Hexagonal Gd10RhCd3 from first principles

The starting structure is that of Y10RuCd3 (P63/mmc), with Y replaced by Gd, and Ru replaced by Rh.

Method
VASP relaxed the atoms and the lattice in PBE+U, with PBE PAW potentials (Rh_pv, Cd, Gd), a 520 eV cutoff, Gaussian smearing of 0.1 eV, U = 6 eV on Gd f and 3×3×3 k-points along the computed cell's own vectors. The spins are collinear and spin–orbit coupling is left out, so no moment has an orbital part. An atom's moment is the part within a sphere round it, so the atoms' moments needn't add up to the cell's.

Computing times, on virtual CPUs of a shared server
Method | k-points | Work | Runs | Total CPU time
PBE+U (VASP) | 3×3×3 | 1 cell of 28 atoms, relaxed | 2 | 39 h
A total includes any relaxation, mostly from another method's geometry, and further runs for band edges, spin states, other properties or references, whose cells and meshes can differ.

The PBE+U formation energy is against the pure elements, each relaxed by the same method, and has no fitted corrections. In a test on known compounds, such values lay typically 0.05 eV per atom from measured enthalpies, and over 0.18 in one case of ten. It doesn't show whether the crystal is stable against other compounds.

Structure
The crystal is hexagonal, P63/mmc (No. 194), with a = 9.779 Å, c = 9.962 Å. These and the sites are of the conventional cell, and the computed one has 28 atoms.

Element | Site | Position | Spin moment in PBE+U (μB)
Rh | 2c | 1/3, 2/3, 1/4 | −0.20
Cd | 6h | 0.2284, 0.1142, 1/4 | 0.00
Gd | 2a | 0, 0, 0 | 7.10
Gd | 12k | 0.2081, 0.4161, 0.0602 | 7.02
Gd | 6h | 0.5417, 0.0833, 1/4 | 7.02

Results
Net spin moment of the 28-atom cell: PBE+U gives 150.44 μB
Formation energy: PBE+U gives −0.262 eV/atom
Volume: PBE+U gives 29.47 Å³ per atom

In PBE+U the state given has parallel spins, and no gap or one of under 0.1 eV. Its spins started with sizes of 7 μB on Gd. The crystal was relaxed from a start with parallel spins. No other order was tried, so the true one is left open. The relaxation kept the symmetry of the atoms and their starting spins. Any distortions of under 0.02 Å were then averaged out.